Relaxed structures: Ba6PbSnO2

In Ba6PbSnO2, every Pb atom was replaced by Ge, Zr or Pt. Each began in the structure of Ba6PbSnO2, and the atoms and the lattice relaxed within its symmetry.

Ba6PbSnO2 (P4/mmm), relaxed in LDA (VASP):
{"group": "P4/mmm", "cell": {"a": 5.378, "c": 10.755}, "sites": [["Ba", "1c", 0.5, 0.5, 0], ["Ba", "1d", 0.5, 0.5, 0.5], ["Ba", "4i", 0, 0.5, 0.2514], ["O", "2h", 0.5, 0.5, 0.2502], ["Pb", "1a", 0, 0, 0], ["Sn", "1b", 0, 0, 0.5]]}

Ba6GeSnO2 (P4/mmm), held on the lattice of Ba6PbSnO2, relaxed in LDA (VASP):
{"group": "P4/mmm", "cell": {"a": 5.378, "c": 10.752}, "sites": [["Ba", "1c", 0.5, 0.5, 0], ["Ba", "1d", 0.5, 0.5, 0.5], ["Ba", "4i", 0, 0.5, 0.2456], ["Ge", "1a", 0, 0, 0], ["O", "2h", 0.5, 0.5, 0.2484], ["Sn", "1b", 0, 0, 0.5]]}
